Triclinic SnBiVO5 from first principles

The starting structure is that of PbBiVO5 (P-1), with Pb replaced by Sn.

Method
VASP relaxed the atoms and the lattice in PBE+U, with PBE PAW potentials (O, V_pv, Sn_d, Bi), a 520 eV cutoff, Gaussian smearing of 0.05 eV, U = 3.25 eV on V d and 5×3×4 k-points along the computed cell's own vectors. r2SCAN was run once at that geometry, with no U, from the same starting spins. The spins are collinear and spin–orbit coupling is left out, so no moment has an orbital part. An atom's moment is the part within a sphere round it, so the atoms' moments needn't add up to the cell's.

Computing times, on virtual CPUs of a shared Intel Xeon server
Method | k-points | Work | Runs | Total CPU time
PBE+U (VASP) | 5×3×4 | 1 cell of 16 atoms, relaxed | 4 | 82 min
r2SCAN (VASP) | 5×3×4 | 1 cell of 16 atoms, fixed geometry | 1 | 50 min
A total includes any relaxation, mostly from another method's geometry, and further runs for band edges, spin states, other properties or references, whose cells and meshes can differ.

The atoms moved far, or the cell changed much in shape, as it relaxed. So its bonds may not be those of the starting structure. The PBE+U formation energy is against the pure elements, each relaxed by the same method but with no U on V. It includes the fitted corrections of Wang et al. (2021) that the Materials Project uses: −0.687 eV for each O and −1.700 eV for each V. In a test on known compounds, such values lay typically 0.05 eV per atom from measured enthalpies, and over 0.18 in one case of ten. It doesn't show whether the crystal is stable against other compounds.

Structure
The crystal is triclinic, P-1 (No. 2), with a = 5.703 Å, b = 6.973 Å, c = 7.481 Å, α = 70.3°, β = 84.8°, γ = 71.2°. These and the sites are of the conventional cell, and the computed one has 16 atoms.

Element | Site | Position | Spin moment in PBE+U (μB) | Spin moment in r2SCAN (μB)
O | 2i | 0.2465, 0.0029, 0.0098 | 0.00 | 0.00
O | 2i | 0.5960, 0.2272, 0.2860 | 0.00 | 0.00
O | 2i | 0.2338, 0.6059, 0.2751 | 0.00 | 0.00
O | 2i | 0.3412, 0.2480, 0.6400 | 0.00 | 0.00
O | 2i | 0.1043, 0.2108, 0.3597 | 0.00 | 0.00
V | 2i | 0.3196, 0.3244, 0.3874 | 0.00 | 0.00
Sn | 2i | 0.5761, 0.7104, 0.0928 | 0.00 | 0.00
Bi | 2i | 0.0427, 0.0495, 0.7404 | 0.00 | 0.00

Results
Net spin moment of the 16-atom cell: PBE+U gives 0.00 μB, r2SCAN gives 0.00 μB
Formation energy: PBE+U gives −2.007 eV/atom
Volume: PBE+U gives 16.57 Å³ per atom

In PBE+U the state given has no atom with a moment of 0.1 μB or more, and a gap at the computed k-points. Its spins started with sizes of 3 μB on V. The crystal was first relaxed from a start with parallel spins, and one other pattern of signs was then tried at that geometry. That ended with much the same moments as the first. An order that wasn't tried may lie lower. The relaxation kept the symmetry of the atoms and their starting spins. Any distortions of under 0.02 Å were then averaged out.